Relaxed structures: MnFe6Ge

In MnFe6Ge, one Fe atom in 18 (site 2 of 2) was replaced by Al, Cr or Zn. All runs used one cell of 24 atoms, in which the atoms and the lattice relaxed.

MnFe6Ge (P-6m2), spin-polarized, relaxed in PBEsol (doubtful):
{"group": "P-6m2", "cell": {"a": 4.962, "c": 4.006}, "sites": [["Fe", "3j", 0.5048, 0.0097, 0], ["Fe", "3k", 0.3385, 0.1693, 0.5], ["Ge", "1d", "1/3", "2/3", 0.5], ["Mn", "1a", 0, 0, 0]]}

MnFe6Ge (P-6m2), spin-polarized, relaxed in HSE06 (doubtful):
{"group": "P-6m2", "cell": {"a": 5.387, "c": 4.263}, "sites": [["Fe", "3j", 0.5107, 0.0215, 0], ["Fe", "3k", 0.3496, 0.1748, 0.5], ["Ge", "1d", "1/3", "2/3", 0.5], ["Mn", "1a", 0, 0, 0]]}

Al substituting for Fe (site 2 of 2) in MnFe6Ge (P-6m2), 1 in 18, spin-polarized, relaxed in PBEsol (doubtful):
24
Lattice="4.9876 0.0124 4.0209 -2.4831 4.3256 4.0209 -2.5056 -4.3398 4.0222" pbc="T T T"
Mn 0.025 -0.017 0.079
Fe -1.221 -2.204 4.023
Fe 1.203 -2.173 4.005
Mn -0.001 -0.001 4.021
Fe 2.482 0.043 4.038
Fe -2.49 0.056 4.029
Fe -1.294 2.127 4.013
Fe -1.252 -3.61 6.041
Al 1.229 -3.604 6.032
Ge -2.491 -1.456 6.032
Fe -0.006 -1.452 6.024
Ge 2.511 -1.359 6.043
Fe -3.695 0.741 6.031
Fe -1.263 0.715 6.041
Fe 1.265 0.748 6.027
Fe 3.736 0.748 6.022
Ge -0.052 2.829 6.021
Fe 2.497 2.841 6.032
Fe -2.5 2.855 6.036
Fe -1.208 -2.182 8.041
Fe -2.507 0.012 8.017
Mn 0.027 -0.014 7.964
Fe 1.269 2.159 8.042
Fe 1.218 -2.163 8.069

Cr substituting for Fe (site 2 of 2) in MnFe6Ge (P-6m2), 1 in 18, spin-polarized, relaxed in PBEsol (doubtful):
24
Lattice="4.9847 -0.0062 4.011 -2.4977 4.3137 4.011 -2.4871 -4.3078 4.0112" pbc="T T T"
Fe -1.199 -2.186 4.012
Fe 1.215 -2.161 4.009
Fe -2.493 0.049 4.019
Mn -0.004 0.002 4.011
Fe 2.479 0.028 4.013
Fe -1.289 2.135 4.003
Fe -1.226 -3.576 6.016
Cr 1.227 -3.58 6.017
Fe -0.003 -1.458 6.018
Ge -2.485 -1.437 6.017
Ge 2.498 -1.427 6.024
Fe -3.701 0.737 6.012
Fe -1.264 0.74 6.032
Fe 1.264 0.73 6.022
Fe 3.712 0.718 6.002
Fe 2.495 2.83 6.021
Fe -2.498 2.854 6.011
Ge -0.013 2.864 6.009
Fe -1.193 -2.176 8.022
Fe 1.22 -2.166 8.032
Fe -2.499 0.032 8.012
Mn -0.002 0 8.041
Fe 1.274 2.136 8.022
Mn -0.001 0.002 12.014

Cr substituting for Fe (site 2 of 2) in MnFe6Ge (P-6m2), 1 in 18, spin-polarized, relaxed in r2SCAN (doubtful):
24
Lattice="5.318 -0.0848 4.2732 -2.7325 4.5632 4.2732 -2.5728 -4.4562 4.2573" pbc="T T T"
Fe -1.338 0.805 2.138
Fe 1.281 -2.239 4.235
Fe -1.258 -2.221 4.307
Mn -0.033 0.029 4.268
Fe 2.588 0.025 4.3
Fe -1.481 2.292 4.28
Fe -1.159 -3.716 6.404
Fe 0.075 -1.58 6.389
Ge -2.605 -1.457 6.397
Ge 2.761 -1.542 6.43
Fe 1.447 0.749 6.39
Fe -3.885 0.843 6.39
Fe -1.358 0.771 6.398
Fe 2.655 2.873 6.418
Fe -2.649 2.95 6.419
Ge -0.008 2.958 6.379
Mn 2.703 -4.512 8.528
Fe -1.27 -2.242 8.486
Mn -0.038 0.037 8.539
Fe 2.601 0.067 8.529
Fe -2.729 0.197 8.502
Fe 1.325 2.231 8.541
Fe 1.219 -2.262 8.564
Cr -1.263 0.754 10.67

Zn substituting for Fe (site 2 of 2) in MnFe6Ge (P-6m2), 1 in 18, spin-polarized, relaxed in PBEsol (doubtful):
24
Lattice="4.996 -0.0004 4.0247 -2.4983 4.3265 4.0247 -2.4981 -4.3268 4.0252" pbc="T T T"
Mn 0.019 -0.015 0.077
Fe -1.228 -2.187 4.023
Fe 1.203 -2.172 4.006
Mn -0.007 0.004 4.025
Fe 2.482 0.044 4.044
Fe -2.494 0.06 4.025
Fe -1.299 2.13 4.024
Fe -1.243 -3.602 6.045
Ge -2.488 -1.449 6.037
Fe -0.001 -1.449 6.03
Ge 2.518 -1.379 6.043
Fe -1.264 0.715 6.036
Fe 1.264 0.74 6.031
Fe 3.744 0.736 6.039
Fe -3.693 0.751 6.037
Ge -0.045 2.835 6.032
Fe 2.499 2.822 6.037
Fe -2.507 2.861 6.044
Fe -2.514 0.027 8.028
Mn 0.023 -0.009 7.972
Fe 1.265 2.154 8.05
Fe -1.219 -2.17 8.051
Fe 1.218 -2.164 8.071
Zn -1.232 0.711 10.062

Zn substituting for Fe (site 2 of 2) in MnFe6Ge (P-6m2), 1 in 18, spin-polarized, relaxed in HSE06 (doubtful):
24
Lattice="5.4539 -0.1028 4.3078 -2.816 4.6718 4.3078 -2.6202 -4.5384 4.2859" pbc="T T T"
Fe -1.336 0.803 2.161
Fe 1.325 -2.268 4.295
Fe -1.286 -2.216 4.315
Mn -0.023 0.027 4.301
Fe 2.638 0.006 4.306
Fe 1.288 2.242 4.286
Fe -1.544 2.358 4.314
Fe 0.113 -1.628 6.429
Ge -2.647 -1.484 6.443
Fe 1.484 0.731 6.423
Fe -1.352 0.776 6.44
Fe -3.986 0.864 6.423
Ge -0.023 3.023 6.436
Fe -1.142 -3.802 6.458
Ge 2.837 -1.574 6.473
Fe 2.725 2.938 6.486
Fe -2.695 3.042 6.486
Mn 2.8 -4.601 8.603
Fe 1.218 -2.32 8.639
Mn -0.04 0.03 8.591
Fe 2.651 0.075 8.595
Fe -2.806 0.259 8.556
Fe 1.325 2.295 8.608
Zn -1.312 0.792 10.751
